Hexagonal Ta4O2AsS from first principles

Ta4O2AsS was derived from Ta4C2AsS (P-6m2) by replacing C by O.

How was it computed?
Structure relaxed by r2SCAN in our DFT code. Relaxed separately: the hybrid HSE06 (our DFT code) and PBEsol (our DFT code).

Computing times, on virtual CPUs of a shared AMD EPYC server
Method | k-points | One run
r2SCAN (our DFT code) | 14×14×4 | 83 s on 1 CPU
PBEsol (our DFT code) | 14×14×4 | 49 s on 1 CPU
r2SCAN+SOC (our DFT code) | 14×14×4 | 91 s on 2 CPUs
HSE06 (our DFT code) | 11×11×3 | 42 s on 6 CPUs
One run is the wall time to compute the 8-atom cell from scratch, at fixed geometry with those k-points, plus any analysis of its bands, orbitals and charges, which differs between methods.

An atom moved by 1.1 Å as the cell relaxed, so its bonds may not be those that it was built with. A machine-learned potential finds that this structure, once disturbed, distorts and gains at least 289 meV per atom. The formation energy's elemental references include the S8 molecule. HSE06 tends to make a metal's bands too wide and its moments too large, so a GGA is often nearer to measurement. The density of states is a broadened average over interpolated bands, and can be 20% or more from the value at the Fermi level itself.

What does the calculation predict?
Formation energy (eV/atom): r2SCAN gives −0.865, HSE06 gives −0.826, PBEsol gives −0.821
Volume per atom (Å³): r2SCAN gives 15.69, HSE06 gives 15.57, PBEsol gives 15.32
Density of states at E_F (states/eV per atom): r2SCAN gives 0.52, HSE06 gives 0.28, PBEsol gives 0.75
Highest phonon at Γ (cm⁻¹): PBEsol gives 605

It has no band gap in r2SCAN, and the states at the Fermi level are mainly Ta d. It has none in HSE06 either. GAM in the program VASP disagrees on the formation energy, giving −0.288 eV/atom. The machine-learned potential MACE-MPA-0 has no result, as it relaxes the crystal to another structure.

What is known of its stability?
At 0 K, PBEsol finds it unstable against strain.

Where are the atoms?
data_Ta4O2AsS
_symmetry_space_group_name_H-M 'P-6m2'
_symmetry_Int_Tables_number 187
_cell_length_a 3.398
_cell_length_b 3.398
_cell_length_c 12.548
_cell_angle_alpha 90
_cell_angle_beta 90
_cell_angle_gamma 120
loop_
_atom_site_label
_atom_site_fract_x
_atom_site_fract_y
_atom_site_fract_z
O1 0.3333 0.6667 0.347
S1 0 0 0.5
As1 0.6667 0.3333 0
Ta1 0.6667 0.3333 0.3426
Ta2 0 0 0.1349